Relaxed structures: Hf3Co2Ni4Si6

In Hf3Co2Ni4Si6, one Ni atom in 12 (site 1 of 2) was replaced by Zn or Pt. All runs used one cell of 45 atoms, in which the atoms and the lattice relaxed.

Hf3Co2Ni4Si6 (C2/m), spin-polarized, relaxed in r2SCAN:
{"group": "C2/m", "cell": {"a": 10.347, "b": 3.714, "c": 11.147, "beta": 111.02}, "sites": [["Co", "4i", 0.2499, 0.5, 0.7501], ["Hf", "2a", 0, 0, 0], ["Hf", "4i", 0.0012, 0, 0.6675], ["Ni", "4i", 0.2491, 0.5, 0.417], ["Ni", "4i", 0.2494, 0, 0.9174], ["Si", "4i", 0.1189, 0.5, 0.8724], ["Si", "4i", 0.1192, 0.5, 0.5407], ["Si", "4i", 0.1202, 0.5, 0.2063]]}

Hf3Co2Ni4Si6 (C2/m), spin-polarized, relaxed in PBEsol:
{"group": "C2/m", "cell": {"a": 10.316, "b": 3.698, "c": 11.086, "beta": 111.01}, "sites": [["Co", "4i", 0.2488, 0, 0.2497], ["Hf", "2a", 0, 0, 0], ["Hf", "4i", 0.0018, 0, 0.6677], ["Ni", "4i", 0.2484, 0.5, 0.4165], ["Ni", "4i", 0.2493, 0, 0.9168], ["Si", "4i", 0.1187, 0.5, 0.8715], ["Si", "4i", 0.1191, 0.5, 0.5414], ["Si", "4i", 0.1197, 0.5, 0.2062]]}

Zn substituting for Ni (site 1 of 2) in Hf3Co2Ni4Si6 (C2/m), 1 in 12, spin-polarized, relaxed in r2SCAN:
45
Lattice="5.2004 5.5712 0.0222 -5.2004 5.5712 -0.0222 -4.0268 0 10.3936" pbc="T T T"
Hf 0.023 3.726 0.019
Hf 0.023 7.417 0.019
Ni -2.926 3.729 0.835
Ni -2.926 7.413 0.835
Ni 2.3 5.571 0.881
Si -1.748 1.872 1.328
Si -1.748 9.271 1.328
Si -1.73 5.571 1.417
Si 0.42 1.861 2.145
Si 0.42 9.282 2.145
Si 0.445 5.571 2.165
Co 1.598 3.714 2.617
Co -3.631 5.571 2.584
Co 1.598 7.429 2.617
Hf -1.347 3.706 3.466
Hf 3.849 5.571 3.484
Hf -1.347 7.437 3.466
Ni -4.297 3.716 4.322
Ni -4.297 7.426 4.322
Ni 0.92 5.571 4.36
Si -3.088 1.862 4.772
Si -3.092 5.571 4.761
Si -3.088 9.28 4.772
Si -0.944 1.855 5.632
Si -0.941 5.571 5.619
Si -0.944 9.288 5.632
Ni -4.949 5.571 6.034
Ni 0.257 3.71 6.062
Ni 0.257 7.432 6.062
Hf -2.669 3.719 6.92
Hf -2.669 7.424 6.92
Hf 2.489 5.571 6.955
Co -5.63 3.739 7.793
Co -0.415 5.571 7.798
Co -5.63 7.403 7.793
Si -4.472 1.874 8.228
Si -4.36 5.571 8.188
Si -4.472 9.268 8.228
Si -2.329 1.93 9.046
Si -2.329 9.212 9.046
Si -2.247 5.571 9.083
Zn -6.291 5.571 9.515
Ni -1.087 3.712 9.554
Ni -1.087 7.43 9.554
Hf 1.143 5.571 10.403

Zn substituting for Ni (site 1 of 2) in Hf3Co2Ni4Si6 (C2/m), 1 in 12, spin-polarized, relaxed in PBEsol:
45
Lattice="5.181 5.5489 0.0228 -5.181 5.5489 -0.0228 -4.0103 0 10.3438" pbc="T T T"
Hf 0.032 3.709 0.021
Hf 0.032 7.389 0.021
Ni -2.918 3.714 0.839
Ni -2.918 7.384 0.839
Ni 2.287 5.549 0.888
Si -1.746 1.866 1.33
Si -1.746 9.232 1.33
Si -1.729 5.549 1.42
Si 0.416 1.853 2.132
Si 0.416 9.245 2.132
Si 0.44 5.549 2.157
Co 1.579 3.699 2.606
Co -3.633 5.549 2.573
Co 1.579 7.398 2.606
Hf -1.344 3.69 3.448
Hf -1.344 7.408 3.448
Hf 3.828 5.549 3.46
Ni -4.282 3.698 4.296
Ni 0.916 5.549 4.334
Ni -4.282 7.4 4.296
Si -3.069 1.853 4.743
Si -3.077 5.549 4.73
Si -3.069 9.245 4.743
Si -0.942 1.846 5.611
Si -0.942 5.549 5.594
Si -0.942 9.252 5.611
Ni 0.262 3.701 6.031
Ni -4.924 5.549 6.004
Ni 0.262 7.397 6.031
Hf -2.654 3.702 6.895
Hf 2.478 5.549 6.925
Hf -2.654 7.396 6.895
Co -5.603 3.726 7.753
Co -0.404 5.549 7.757
Co -5.603 7.371 7.753
Si -4.453 1.871 8.187
Si -4.34 5.549 8.15
Si -4.453 9.227 8.187
Si -2.317 1.919 8.998
Si -2.232 5.549 9.034
Si -2.317 9.179 8.998
Ni -1.076 3.698 9.506
Zn -6.259 5.549 9.467
Ni -1.076 7.399 9.506
Hf 1.139 5.549 10.344

Pt substituting for Ni (site 1 of 2) in Hf3Co2Ni4Si6 (C2/m), 1 in 12, spin-polarized, relaxed in r2SCAN:
45
Lattice="5.1901 5.5931 0.0127 -5.1901 5.5931 -0.0127 -4.038 0 10.4343" pbc="T T T"
Hf 0.011 3.726 0.019
Hf 5.165 5.593 0.018
Hf 0.011 7.46 0.019
Ni -2.931 3.71 0.878
Ni 2.26 5.593 0.869
Ni -2.931 7.476 0.878
Si -1.752 1.861 1.338
Si -1.752 9.325 1.338
Si -1.755 5.593 1.432
Si 0.408 1.864 2.163
Si 0.425 5.593 2.169
Si 0.408 9.322 2.163
Co 1.584 3.726 2.616
Co -3.628 5.593 2.619
Co 1.584 7.46 2.616
Hf -1.348 3.718 3.484
Hf 3.826 5.593 3.48
Hf -1.348 7.469 3.484
Ni -4.287 3.729 4.347
Ni -4.287 7.457 4.347
Ni 0.906 5.593 4.361
Si -3.096 1.866 4.785
Si -3.086 5.593 4.788
Si -3.096 9.321 4.785
Si -0.95 1.865 5.636
Si -0.94 5.593 5.643
Si -0.95 9.322 5.636
Ni -4.949 5.593 6.044
Ni 0.249 3.729 6.082
Ni 0.249 7.458 6.082
Hf -2.673 3.731 6.945
Hf -2.673 7.456 6.945
Hf 2.487 5.593 6.952
Co -5.621 3.714 7.798
Co -0.423 5.593 7.829
Co -5.621 7.472 7.798
Si -4.39 5.593 8.2
Si -4.456 1.865 8.27
Si -4.456 9.322 8.27
Si -2.314 1.955 9.092
Si -2.275 5.593 9.104
Si -2.314 9.231 9.092
Ni -1.097 3.748 9.588
Pt -6.304 5.593 9.57
Ni -1.097 7.438 9.588

Pt substituting for Ni (site 1 of 2) in Hf3Co2Ni4Si6 (C2/m), 1 in 12, spin-polarized, relaxed in PBEsol:
45
Lattice="5.1771 5.5647 0.0166 -5.1771 5.5647 -0.0166 -4.0198 0 10.3688" pbc="T T T"
Hf 0.004 3.716 0.016
Hf 5.159 5.565 0.017
Hf 0.004 7.413 0.016
Ni -2.923 3.7 0.871
Ni 2.253 5.565 0.873
Ni -2.923 7.429 0.871
Si -1.746 1.851 1.335
Si -1.746 9.278 1.335
Si -1.75 5.565 1.441
Si 0.403 1.851 2.149
Si 0.403 9.278 2.149
Si 0.425 5.565 2.156
Co 1.572 3.7 2.594
Co -3.628 5.565 2.602
Co 1.572 7.429 2.594
Hf -1.347 3.697 3.464
Hf 3.812 5.565 3.458
Hf -1.347 7.433 3.464
Ni -4.278 3.71 4.313
Ni 0.903 5.565 4.332
Ni -4.278 7.42 4.313
Si -3.081 1.856 4.747
Si -3.081 9.273 4.747
Si -3.069 5.565 4.751
Si -0.949 1.85 5.609
Si -0.935 5.565 5.616
Si -0.949 9.279 5.609
Ni -4.926 5.565 6.007
Ni 0.255 3.701 6.053
Ni 0.255 7.429 6.053
Hf -2.653 3.713 6.9
Hf 2.494 5.565 6.922
Hf -2.653 7.416 6.9
Co -5.594 3.707 7.757
Co -0.397 5.565 7.783
Co -5.594 7.422 7.757
Si -4.36 5.565 8.144
Si -4.439 1.861 8.217
Si -4.439 9.269 8.217
Si -2.306 1.954 9.026
Si -2.254 5.565 9.039
Si -2.306 9.176 9.026
Ni -1.083 3.73 9.524
Pt -6.28 5.565 9.504
Ni -1.083 7.4 9.524
